Relaxed structures: Ba2ZrSnO6

In Ba2ZrSnO6, one O atom in 18 was replaced by H, F or S. All runs used one cell of 30 atoms, in which the atoms and the lattice relaxed.

Ba2ZrSnO6 (I4/mmm), relaxed in r2SCAN:
{"group": "I4/mmm", "cell": {"a": 5.892, "c": 8.331}, "sites": [["Ba", "4d", 0, 0.5, 0.25], ["O", "4e", 0, 0, 0.2514], ["O", "8h", 0.2486, 0.2486, 0.5], ["Sn", "2b", 0, 0, 0.5], ["Zr", "2a", 0, 0, 0]]}

Ba2ZrSnO6 (I4/mmm), relaxed in PBEsol:
{"group": "I4/mmm", "cell": {"a": 5.867, "c": 8.295}, "sites": [["Ba", "4d", 0, 0.5, 0.25], ["O", "4e", 0, 0, 0.2507], ["O", "8h", 0.2493, 0.2493, 0.5], ["Sn", "2b", 0, 0, 0.5], ["Zr", "2a", 0, 0, 0]]}

Ba2ZrSnO6 (I4/mmm), relaxed in r2SCAN+D3(BJ):
{"group": "I4/mmm", "cell": {"a": 5.875, "c": 8.308}, "sites": [["Ba", "4d", 0, 0.5, 0.25], ["O", "4e", 0, 0, 0.2515], ["O", "8h", 0.2485, 0.2485, 0.5], ["Sn", "2b", 0, 0, 0.5], ["Zr", "2a", 0, 0, 0]]}

H substituting for O in Ba2ZrSnO6 (I4/mmm), 1 in 18, spin-polarized, relaxed in r2SCAN:
30
Lattice="2.9612 2.9612 -4.1877 2.9612 2.9612 4.1877 8.914 -8.914 4.1877" pbc="T T T"
Ba 5.916 0.007 -2.094
Ba 2.983 2.94 -2.094
O 10.374 -4.439 0
Sn 5.933 -2.972 0
O 4.471 -1.51 0
O 7.406 -1.476 0
Zr 2.962 0 0
H 7.558 1.325 0
O 4.381 1.492 0
Sn 5.897 2.987 0
O 8.887 -5.926 2.102
O 5.921 -2.96 2.099
Ba 8.945 -3.022 2.094
O 11.848 -2.965 2.086
O 2.925 0.036 2.059
Ba 5.916 0.007 2.094
O 8.883 0.001 2.088
Ba 2.983 2.94 2.094
O 5.886 2.998 2.129
O 10.369 -7.408 4.188
Sn 8.937 -5.976 4.188
O 7.472 -4.511 4.188
O 10.362 -4.451 4.188
O 13.332 -4.449 4.188
Zr 6.04 -3.079 4.188
Zr 11.873 -2.99 4.188
O 7.398 -1.484 4.188
O 10.354 -1.471 4.188
O 4.43 1.542 4.188
Ba 8.945 -3.022 6.282

H substituting for O in Ba2ZrSnO6 (I4/mmm), 1 in 18, spin-polarized, relaxed in PBEsol (doubtful):
30
Lattice="2.9543 2.9543 -4.178 2.9543 2.9543 4.178 8.8486 -8.8486 4.178" pbc="T T T"
Ba 5.885 0.024 -2.089
Ba 2.984 2.925 -2.089
O 10.305 -4.391 0
Sn 5.889 -2.934 0
O 4.444 -1.49 0
O 7.364 -1.432 0
Zr 2.952 0.002 0
H 7.46 1.403 0
O 4.394 1.454 0
Sn 5.89 2.973 0
O 2.947 0.007 2.046
O 8.826 -5.871 2.093
Ba 8.889 -2.981 2.089
O 5.875 -2.921 2.105
O 11.78 -2.917 2.085
Ba 5.885 0.024 2.089
O 8.829 0.034 2.073
Ba 2.984 2.925 2.089
O 5.902 2.961 2.132
O 10.313 -7.358 4.178
Sn 8.876 -5.922 4.178
O 7.409 -4.454 4.178
O 10.3 -4.397 4.178
O 13.245 -4.382 4.178
Zr 5.99 -3.036 4.178
Zr 11.804 -2.941 4.178
O 7.34 -1.455 4.178
O 10.298 -1.435 4.178
O 4.455 1.515 4.178
Ba 8.889 -2.981 6.267

H substituting for O in Ba2ZrSnO6 (I4/mmm), 1 in 18, spin-polarized, relaxed in r2SCAN+D3(BJ):
30
Lattice="2.9527 2.9527 -4.1758 2.9527 2.9527 4.1758 8.8855 -8.8855 4.1758" pbc="T T T"
Ba 5.897 0.008 -2.088
Ba 2.974 2.931 -2.088
O 10.342 -4.424 0
Sn 5.914 -2.961 0
O 4.457 -1.504 0
O 7.381 -1.469 0
Zr 2.953 -0.001 0
H 7.533 1.325 0
O 4.369 1.489 0
Sn 5.885 2.973 0
O 8.86 -5.907 2.097
Ba 8.916 -3.011 2.088
O 11.812 -2.954 2.079
O 5.901 -2.948 2.093
O 2.916 0.037 2.055
Ba 5.897 0.008 2.088
O 8.854 0.004 2.083
Ba 2.974 2.931 2.088
O 5.869 2.989 2.121
O 10.337 -7.385 4.176
Sn 8.909 -5.957 4.176
O 7.448 -4.495 4.176
O 10.33 -4.437 4.176
O 13.294 -4.436 4.176
Zr 6.018 -3.066 4.176
Zr 11.839 -2.981 4.176
O 7.374 -1.476 4.176
O 10.323 -1.465 4.176
O 4.416 1.536 4.176
Ba 8.916 -3.011 6.264

F substituting for O in Ba2ZrSnO6 (I4/mmm), 1 in 18, spin-polarized, relaxed in r2SCAN:
30
Lattice="2.9656 2.9656 -4.1939 2.9656 2.9656 4.1939 8.9796 -8.9796 4.1939" pbc="T T T"
Ba 5.933 -0.002 -2.097
Ba 2.969 2.963 -2.097
O 10.43 -4.479 0
Sn 5.97 -3.005 0
O 4.507 -1.541 0
O 7.469 -1.532 0
Zr 2.974 -0.009 0
F 7.581 1.316 0
O 4.419 1.448 0
Sn 5.842 3.055 0
O 8.938 -5.972 2.111
O 5.983 -3.018 2.102
Ba 8.979 -3.048 2.097
O 11.903 -3.007 2.083
O 8.949 -0.052 2.092
O 2.968 -0.002 2.052
Ba 5.933 -0.002 2.097
Ba 2.969 2.963 2.097
O 5.934 2.963 2.142
O 10.437 -7.471 4.194
Sn 8.993 -6.027 4.194
O 7.519 -4.554 4.194
O 10.411 -4.499 4.194
O 13.35 -4.454 4.194
Zr 6.106 -3.141 4.194
Zr 11.9 -3.004 4.194
O 7.463 -1.538 4.194
O 10.404 -1.507 4.194
O 4.483 1.512 4.194
Ba 8.979 -3.048 6.291

F substituting for O in Ba2ZrSnO6 (I4/mmm), 1 in 18, spin-polarized, relaxed in PBEsol:
30
Lattice="2.9535 2.9535 -4.1769 2.9535 2.9535 4.1769 8.9303 -8.9303 4.1769" pbc="T T T"
Ba 5.906 0.001 -2.088
Ba 2.961 2.946 -2.088
O 10.371 -4.453 0
Sn 5.937 -2.984 0
O 4.476 -1.522 0
O 7.431 -1.508 0
Zr 2.966 -0.012 0
F 7.535 1.326 0
O 4.404 1.436 0
Sn 5.822 3.038 0
O 2.961 -0.007 2.041
O 8.889 -5.935 2.096
O 5.946 -2.993 2.1
Ba 8.936 -3.029 2.088
O 11.842 -2.982 2.081
Ba 5.906 0.001 2.088
O 8.9 -0.039 2.077
Ba 2.961 2.946 2.088
O 5.914 2.946 2.136
O 10.391 -7.438 4.177
Sn 8.947 -5.993 4.177
O 7.475 -4.522 4.177
O 10.36 -4.464 4.177
O 13.28 -4.42 4.177
Zr 6.069 -3.116 4.177
Zr 11.841 -2.98 4.177
O 7.415 -1.524 4.177
O 10.356 -1.495 4.177
O 4.471 1.503 4.177
Ba 8.936 -3.029 6.265

F substituting for O in Ba2ZrSnO6 (I4/mmm), 1 in 18, spin-polarized, relaxed in r2SCAN+D3(BJ) (doubtful):
30
Lattice="2.9522 2.9522 -4.175 2.9522 2.9522 4.175 8.9667 -8.9667 4.175" pbc="T T T"
Ba 5.921 -0.017 -2.087
Ba 2.96 2.944 -2.087
O 10.406 -4.485 0
O 4.49 -1.538 0
O 7.449 -1.544 0
Zr 2.963 -0.011 0
F 7.587 1.269 0
O 4.362 1.486 0
Sn 5.829 3.028 0
O 2.914 0.038 2.048
O 8.922 -5.97 2.099
Ba 8.973 -3.068 2.087
O 5.972 -3.02 2.088
O 11.874 -3.017 2.076
O 8.925 -0.068 2.087
Ba 5.921 -0.017 2.087
Ba 2.96 2.944 2.087
O 5.866 2.99 2.127
O 10.413 -7.461 4.175
Sn 8.984 -6.031 4.175
O 7.515 -4.563 4.175
O 10.389 -4.502 4.175
O 13.339 -4.483 4.175
Zr 6.106 -3.154 4.175
Zr 11.883 -3.027 4.175
O 7.448 -1.545 4.175
O 10.384 -1.528 4.175
Sn 8.919 -0.062 4.175
O 4.418 1.542 4.175
Ba 8.973 -3.068 6.262

S substituting for O in Ba2ZrSnO6 (I4/mmm), 1 in 18, relaxed in r2SCAN:
30
Lattice="2.9519 2.9519 -4.1747 2.9519 2.9519 4.1747 9.1556 -9.1556 4.1747" pbc="T T T"
Ba 6.03 -0.126 -2.087
O 10.582 -4.659 0
O 7.619 -1.73 0
O 4.548 -1.596 0
Zr 2.953 -0.001 0
S 7.452 1.404 0
O 4.355 1.545 0
Sn 5.769 3.087 0
Ba 12.082 -6.179 2.087
O 9.096 -6.144 2.101
O 6.151 -3.199 2.076
Ba 9.112 -3.208 2.087
O 12.048 -3.192 2.073
O 9.103 -0.247 2.098
Ba 6.03 -0.126 2.087
O 2.881 0.071 2.085
O 5.833 3.023 2.09
O 10.601 -7.649 4.175
Sn 9.15 -6.198 4.175
O 7.674 -4.723 4.175
O 10.562 -4.678 4.175
O 13.503 -4.647 4.175
Zr 6.26 -3.308 4.175
Zr 12.024 -3.168 4.175
O 7.634 -1.715 4.175
O 10.548 -1.692 4.175
Sn 9.048 -0.193 4.175
O 4.358 1.549 4.175
Ba 12.082 -6.179 6.262
Ba 9.112 -3.208 6.262

S substituting for O in Ba2ZrSnO6 (I4/mmm), 1 in 18, relaxed in PBEsol:
30
Lattice="2.939 2.939 -4.1563 2.939 2.939 4.1563 9.112 -9.112 4.1563" pbc="T T T"
Ba 6.009 -0.131 -2.078
O 10.525 -4.636 0
O 7.582 -1.71 0
O 4.519 -1.58 0
Zr 2.948 -0.009 0
S 7.421 1.396 0
O 4.331 1.536 0
Sn 5.744 3.073 0
Ba 12.033 -6.156 2.078
O 9.05 -6.111 2.086
O 6.116 -3.177 2.074
Ba 9.075 -3.197 2.078
O 11.989 -3.172 2.07
O 9.055 -0.238 2.082
Ba 6.009 -0.131 2.078
O 2.867 0.072 2.07
O 5.806 3.011 2.086
O 10.559 -7.62 4.156
Sn 9.111 -6.172 4.156
O 7.637 -4.698 4.156
O 10.514 -4.647 4.156
O 13.435 -4.618 4.156
Zr 6.229 -3.29 4.156
Zr 11.968 -3.151 4.156
O 7.588 -1.704 4.156
O 10.498 -1.681 4.156
Sn 9.003 -0.186 4.156
O 4.342 1.547 4.156
Ba 12.033 -6.156 6.234
Ba 9.075 -3.197 6.234

S substituting for O in Ba2ZrSnO6 (I4/mmm), 1 in 18, relaxed in r2SCAN+D3(BJ):
30
Lattice="2.9438 2.9438 -4.1632 2.9438 2.9438 4.1632 9.1255 -9.1255 4.1632" pbc="T T T"
Ba 6.01 -0.123 -2.082
O 10.549 -4.642 0
O 7.593 -1.721 0
O 4.533 -1.589 0
Zr 2.949 -0.005 0
S 7.431 1.401 0
O 4.346 1.54 0
Sn 5.753 3.078 0
Ba 12.044 -6.157 2.082
O 9.067 -6.124 2.096
O 6.129 -3.185 2.07
Ba 9.083 -3.195 2.082
O 12.011 -3.18 2.068
O 9.073 -0.241 2.093
Ba 6.01 -0.123 2.082
O 2.875 0.069 2.08
O 5.819 3.013 2.083
O 10.569 -7.625 4.163
Sn 9.122 -6.178 4.163
O 7.651 -4.707 4.163
O 10.529 -4.662 4.163
O 13.461 -4.63 4.163
Zr 6.239 -3.295 4.163
Zr 11.986 -3.154 4.163
O 7.609 -1.705 4.163
O 10.513 -1.682 4.163
Sn 9.019 -0.187 4.163
O 4.348 1.542 4.163
Ba 12.044 -6.157 6.245
Ba 9.083 -3.195 6.245
